Hexagonal VGaP from first principles

VGaP was derived from TaGaP (P-62m; itself made from TiCrP by substitution) by replacing Ta by V.

How was it computed?
Structure relaxed by PBEsol in the program Quantum ESPRESSO. Relaxed separately: the machine-learned potential MACE-MPA-0.

Computing times, on virtual CPUs of a shared server
Method | k-points | One run
PBEsol (Quantum ESPRESSO) | 6×6×10 | 2.3 min on 8 CPUs
MACE-MPA-0 | n/a | under 1 s on 1 CPU
One run is the wall time to compute the 9-atom cell from scratch, at fixed geometry with those k-points, plus any analysis of its bands, orbitals and charges, which differs between methods.

The density of states is a broadened average over interpolated bands, and can be 20% or more from the value at the Fermi level itself. The formation energy's elemental references include orthorhombic P.

Where are the atoms?
The crystal is hexagonal (P-62m). Its primitive cell in POSCAR format:
VGaP
1.0
0 5.6181 3.2436
0 -5.6181 3.2436
3.3372 0 0
P Ga V
3 3 3
Direct
0.6667 0.3333 0
0.3333 0.6667 0
0 0 0.5
0.392 0.392 0.5
0.608 0 0.5
0 0.608 0.5
0 0.2689 0
0.2689 0 0
0.7311 0.7311 0

What is known of its stability?
At 0 K, MACE-MPA-0 finds no imaginary vibration in a supercell of 18 atoms.

What does the calculation predict?
Property | PBEsol | MACE-MPA-0
Formation energy (eV/atom) | −0.291 | −0.278
Volume per atom (Å³) | 13.51 | 14.23
Bulk modulus (GPa) | n/a | 116
Density of states at E_F (states/eV per atom) | 0.73 | n/a

It has no band gap in PBEsol, and the states at the Fermi level are mainly V d.